Monoclinic Mn16PbGe from first principles

Mn16PbGe was modelled from Mn8Si (I4/mmm) by replacing 50% of the Si by Ge in an ordered pattern, then replacing Si by Pb.

How was it computed?
The geometry is from r2SCAN (our DFT code, 500 eV cutoff) under symmetry constraints. Values from the hybrid HSE06 (our DFT code) and PBEsol (our DFT code) follow a separate relaxation.

Computing times, on virtual CPUs of a shared AMD EPYC server
Method | k-points | One run
r2SCAN (our DFT code) | 6×6×5 | 82 s on 2 CPUs
r2SCAN (VASP) | 6×6×5 | not given
PBEsol (our DFT code) | 6×6×5 | 1.7 min on 1 CPU
r2SCAN-L (VASP) | 6×6×5 | not given
r2SCAN+rVV10 (VASP) | 6×6×5 | not given
HSE06 (our DFT code) | 6×6×5 | 2.1 min on 12 CPUs
HSEsol (our DFT code) | 6×6×5 | 2.6 min on 12 CPUs
One run is the wall time to compute the 18-atom cell from scratch, at fixed geometry with those k-points, plus any analysis of its bands, orbitals and charges, which differs between methods.

The properties listed below are for a state with no moment on Mn. The formation energy's elemental references include antiferromagnetic fcc Mn. HSE06 tends to make a metal's bands too wide and its moments too large, so a GGA is often nearer to measurement. The density of states is a broadened average over interpolated bands, and can be 20% or more from the value at the Fermi level itself. The k-mesh alone can make changes of about 3% in the density of states, so its trend here is hardly resolved.

Where are the atoms?
The crystal is monoclinic, C2/m (No. 12), with a = 8.370 Å, b = 7.608 Å, c = 7.071 Å, β = 114.8°. Its sites are Ge 2a (0, 0, 0); Pb 2c (0, 0, 1/2); Mn 8j (0.321, 0.319, 0.152), 8j (0.188, 0.187, 0.337), 4g (0, 0.339, 0), 4h (0, 0.355, 1/2), 4i (0.342, 0, 0.163), 4i (0.647, 0, 0.313).

What is known of its stability?
At 0 K, PBEsol finds no imaginary vibration at the zone centre. In r2SCAN it is unstable against its elements.

What does the calculation predict?
Property | r2SCAN | HSE06 | PBEsol
Formation energy (eV/atom) | 0.553 | n/a | 0.082
Volume per atom (Å³) | 11.35 | 11.12 | 11.23
Bulk modulus (GPa) | n/a | n/a | 251
Density of states within 0.4 eV of E_F (states/eV per atom) | 1.08 | 0.52 | 1.22
Shear modulus (GPa) | n/a | n/a | 108

It has no band gap in r2SCAN, and the states at the Fermi level are mainly Mn d. It has none in HSE06 or HSEsol either. The machine-learned potential PET-OMat-S disagrees on the shear modulus, giving 69 GPa.